Relaxed structures: InGa2N3

Films of InGa2N3 with (010) faces were cut to different thicknesses. Each has the bulk's composition, and bare surfaces. Indices refer to the conventional cell of the ordered crystal (Imm2). On the cubic axes of the simpler crystal in which Ga and In aren't told apart, (010) is of the type {110}. The in-plane lattice was held at the bulk's, and all atoms relaxed.

The (010) surface of InGa2N3 (Imm2), 5.0 Å film, relaxed in PBE (VASP):
6
Lattice="3.3192 0 0 0 4.727 0 0 0 16.5715" pbc="T T F"
N 1.66 1.002 6.471
Ga 0 0.169 6.762
In 1.66 2.306 8.286
N 0 3.625 8.286
Ga 0 0.169 9.809
N 1.66 1.002 10.101

The (010) surface of InGa2N3 (Imm2), 10.0 Å film, relaxed in PBE (VASP):
12
Lattice="3.3192 0 0 0 4.727 0 0 0 21.5715" pbc="T T F"
N 1.66 1.034 6.475
Ga 0 0.205 6.808
In 1.66 2.336 8.234
N 0 3.673 8.289
Ga 0 4.688 10.005
N 1.66 1.062 10.059
N 0 3.426 11.513
Ga 1.66 2.325 11.566
N 1.66 1.31 13.282
In 0 4.7 13.337
Ga 1.66 2.569 14.764
N 0 3.397 15.096

The (010) surface of InGa2N3 (Imm2), 15.0 Å film, relaxed in PBE (VASP):
18
Lattice="3.3192 0 0 0 4.727 0 0 0 26.5715" pbc="T T F"
N 1.66 1.048 6.475
Ga 0 0.22 6.804
In 1.66 2.349 8.237
N 0 3.686 8.285
Ga 0 4.703 9.997
N 1.66 1.076 10.061
N 0 3.433 11.501
Ga 1.66 2.329 11.585
N 1.66 1.341 13.286
In 0 4.694 13.286
Ga 1.66 2.329 14.987
N 0 3.433 15.07
N 1.66 1.076 16.51
Ga 0 4.703 16.575
In 1.66 2.349 18.335
N 0 3.686 18.286
Ga 0 0.22 19.767
N 1.66 1.048 20.097

The (010) surface of InGa2N3 (Imm2), 20.0 Å film, relaxed in PBE (VASP):
24
Lattice="3.3192 0 0 0 4.727 0 0 0 31.5715" pbc="T T F"
N 1.66 1.055 6.475
Ga 0 0.227 6.805
In 1.66 2.356 8.237
N 0 3.693 8.286
Ga 0 4.71 9.997
N 1.66 1.083 10.061
N 0 3.44 11.502
Ga 1.66 2.337 11.584
N 1.66 1.347 13.283
In 0 4.7 13.288
Ga 1.66 2.338 14.979
N 0 3.441 15.072
N 1.66 1.077 16.499
Ga 0 4.702 16.593
In 1.66 2.336 18.283
N 0 3.71 18.288
Ga 0 4.7 19.988
N 1.66 1.077 20.069
N 0 3.447 21.51
Ga 1.66 2.346 21.574
N 1.66 1.329 23.285
In 0 4.719 23.334
Ga 1.66 2.59 24.766
N 0 3.418 25.097
